Relaxed structures: CdO

Films of CdO with (10-10) faces were cut to different thicknesses. Each has the bulk's composition, and bare surfaces. The in-plane lattice was held at the bulk's, and all atoms relaxed.

CdO (P63/m), relaxed in r2SCAN (VASP):
{"group": "P6_3/m", "cell": {"a": 8.62, "c": 3.716}, "sites": [["Cd", "6h", 0.0852, 0.4071, 0.25], ["O", "6h", 0.0742, 0.6673, 0.25]]}

CdO (P63/m), relaxed in PBEsol (VASP):
{"group": "P6_3/m", "cell": {"a": 8.589, "c": 3.699}, "sites": [["Cd", "6h", 0.0863, 0.4076, 0.25], ["O", "6h", 0.0734, 0.6666, 0.25]]}

The (10-10) surface of CdO (P63/m), 4.9 Å film, relaxed in r2SCAN (VASP):
8
Lattice="8.6199 0 0 0 3.7162 0 0 0 15.6504" pbc="T T F"
O 6.643 2.787 6.538
Cd 1.878 2.787 6.597
O 1.124 0.929 7.049
Cd 7.408 0.929 7.014
O 3.186 2.787 8.601
Cd 5.522 2.787 8.636
Cd 2.432 0.929 9.053
O 6.287 0.929 9.112

The (10-10) surface of CdO (P63/m), 4.9 Å film, relaxed in PBEsol (VASP):
8
Lattice="8.5887 0 0 0 3.6992 0 0 0 15.6504" pbc="T T F"
O 6.582 2.774 6.547
Cd 1.914 2.774 6.61
O 1.1 0.925 7.036
Cd 7.379 0.925 7.013
O 3.194 2.774 8.614
Cd 5.504 2.774 8.637
Cd 2.38 0.925 9.041
O 6.301 0.925 9.104

The (10-10) surface of CdO (P63/m), 12.3 Å film, relaxed in r2SCAN (VASP):
20
Lattice="8.6199 0 0 0 3.7162 0 0 0 23.0541" pbc="T T F"
O 1.476 0.929 6.797
Cd 2.35 2.787 7.214
Cd 0.054 0.929 8.428
O 7.652 2.787 8.942
O 3.505 2.787 9.028
Cd 5.598 2.787 9.275
Cd 3.235 0.929 10.35
O 1.021 0.929 10.555
O 5.419 0.929 10.722
Cd 7.498 0.929 11.235
Cd 1.122 2.787 11.819
O 3.201 2.787 12.332
O 7.599 2.787 12.499
Cd 5.384 2.787 12.704
Cd 3.022 0.929 13.779
O 5.115 0.929 14.026
O 0.968 0.929 14.113
Cd 8.566 2.787 14.626
Cd 6.27 0.929 15.84
O 7.144 2.787 16.257

The (10-10) surface of CdO (P63/m), 12.3 Å film, relaxed in PBEsol (VASP):
20
Lattice="8.5887 0 0 0 3.6992 0 0 0 23.0541" pbc="T T F"
O 1.476 0.925 6.804
Cd 2.336 2.774 7.259
Cd 0.048 0.925 8.428
O 7.623 2.774 8.92
O 3.498 2.774 9.057
Cd 5.586 2.774 9.285
Cd 3.225 0.925 10.367
O 1.012 0.925 10.542
O 5.403 0.925 10.732
Cd 7.473 0.925 11.248
Cd 1.116 2.774 11.807
O 3.186 2.774 12.322
O 7.577 2.774 12.512
Cd 5.364 2.774 12.687
Cd 3.002 0.925 13.769
O 5.091 0.925 13.997
O 0.966 0.925 14.134
Cd 8.541 2.774 14.626
Cd 6.253 0.925 15.795
O 7.113 2.774 16.25

The (10-10) surface of CdO (P63/m), 19.7 Å film, relaxed in r2SCAN (VASP):
32
Lattice="8.6199 0 0 0 3.7162 0 0 0 30.4578" pbc="T T F"
O 6.552 2.787 6.457
Cd 1.926 2.787 6.634
O 1.073 0.929 6.948
Cd 7.44 0.929 6.854
Cd 5.386 2.787 8.359
O 3.202 2.787 8.458
O 6.348 0.929 9.013
Cd 2.282 0.929 9.185
Cd 7.424 0.929 10.829
O 1.118 0.929 10.944
O 7.494 2.787 12.044
Cd 1.133 2.787 12.157
Cd 6.431 2.787 13.895
O 2.235 2.787 13.981
Cd 3.292 0.929 14.532
O 5.424 0.929 14.537
Cd 1.018 2.787 15.926
O 7.505 2.787 15.921
O 2.075 0.929 16.477
Cd 6.498 0.929 16.563
Cd 3.177 0.929 18.301
O 5.435 0.929 18.414
O 3.192 2.787 19.514
Cd 5.506 2.787 19.629
Cd 2.027 2.787 21.272
O 6.582 2.787 21.445
O 1.108 0.929 21.999
Cd 7.544 0.929 22.098
O 3.237 2.787 23.51
Cd 5.49 2.787 23.604
Cd 2.384 0.929 23.824
O 6.378 0.929 24.001

The (10-10) surface of CdO (P63/m), 19.7 Å film, relaxed in PBEsol (VASP):
32
Lattice="8.5887 0 0 0 3.6992 0 0 0 30.4578" pbc="T T F"
O 6.53 2.774 6.476
Cd 1.922 2.774 6.667
Cd 7.414 0.925 6.877
O 1.063 0.925 6.972
Cd 5.37 2.774 8.38
O 3.198 2.774 8.483
O 6.335 0.925 9.024
Cd 2.271 0.925 9.205
Cd 7.402 0.925 10.837
O 1.115 0.925 10.96
O 7.472 2.774 12.049
Cd 1.134 2.774 12.171
Cd 6.418 2.774 13.896
O 2.23 2.774 13.989
Cd 3.286 0.925 14.538
O 5.411 0.925 14.536
Cd 1.008 2.774 15.92
O 7.472 2.774 15.921
O 2.065 0.925 16.468
Cd 6.465 0.925 16.562
Cd 3.16 0.925 18.286
O 5.411 0.925 18.409
O 3.18 2.774 19.498
Cd 5.481 2.774 19.62
Cd 2.023 2.774 21.253
O 6.548 2.774 21.434
O 1.096 0.925 21.975
Cd 7.513 0.925 22.078
O 3.231 2.774 23.485
Cd 5.469 2.774 23.581
Cd 2.372 0.925 23.791
O 6.353 0.925 23.982
